Computed properties of Ti2CdAu (P4mm)

Ti2CdAu was derived from TiAu (P4/nmm) by making a 1 + 1 superlattice of Au and Cd (100) planes.

r2SCAN: meta-GGA DFT (VASP), gave the structure
HSE06: hybrid DFT (VASP), at the r2SCAN geometry
PBEsol: plane-wave DFT (VASP), relaxed for itself
RPA@r2SCAN: random-phase approximation (VASP), at the r2SCAN geometry

Computing times, on virtual CPUs of a shared Intel Xeon server
Method | k-points | One run
r2SCAN (VASP) | 11×11×6 | not given
r2SCAN (GPAW) | 11×11×6 | 3.2 min on 2 CPUs
PBEsol (VASP) | 11×11×6 | not given
rMS-RPBEl (VASP) | 11×11×6 | not given
r2SCAN+rVV10 (VASP) | 11×11×6 | not given
HSE06 (VASP) | 10×10×6 | not given
RPA@r2SCAN (VASP) | n/a | not given
PBEsol+DMFT (w2dynamics) | 16×16×8 | not given
One run is the wall time to compute the 4-atom cell from scratch, at fixed geometry with those k-points, plus any analysis of its bands, orbitals and charges, which differs between methods. HSE06 (VASP) takes its exact exchange from every second k-point along each axis. The RPA's time for a cell covers about twenty starts of its program, on the primitive cell and several k-meshes, which count as one run. DMFT's k-points and times are for primitive cells, which can have fewer atoms, and one run covers its bands and all the iterations of its loop.

The RPA's numerical error is about 5 meV per atom in a crystal with a clear gap and 15 in one without, or at times three times that, so it doesn't resolve smaller differences. HSE06 tends to make a metal's bands too wide and its moments too large, so a GGA is often nearer to measurement. The density of states is a broadened average over interpolated bands, and can be 20% or more from the value at the Fermi level itself. A review of the runs doubts the density of states, as the average over energy may be far from the value at the Fermi level itself, and can even change the other way.

The crystal is tetragonal, P4mm (No. 99), with a = 3.305 Å, c = 6.445 Å. Its sites are Ti 1a (0, 0, 0.131), 1b (1/2, 1/2, 0.885); Cd 1a (0, 0, 0.623); Au 1b (1/2, 1/2, 0.361).

Formation energy (eV/atom): r2SCAN gives −0.262, PBEsol gives −0.256, RPA@r2SCAN gives −0.255
Volume per atom (Å³): r2SCAN gives 17.60, PBEsol gives 17.11
Density of states within 0.4 eV of E_F (states/eV per atom): r2SCAN gives 0.73, HSE06 gives 0.41, PBEsol gives 0.80

It has no band gap in r2SCAN, and the states at the Fermi level are mainly Ti d. It has none in HSE06 either. The machine-learned potential MACE-MPA-0 has no result, as it relaxes the crystal to another structure. Dynamical mean-field theory (PBEsol+DMFT in w2dynamics; U = 3.7 eV and J = 0.57 eV on Ti d) describes the paramagnet at 600 K. Such results depend on U and J. The paramagnet is a Fermi liquid. It has a mass enhancement of 1.2 and no large unscreened d moment.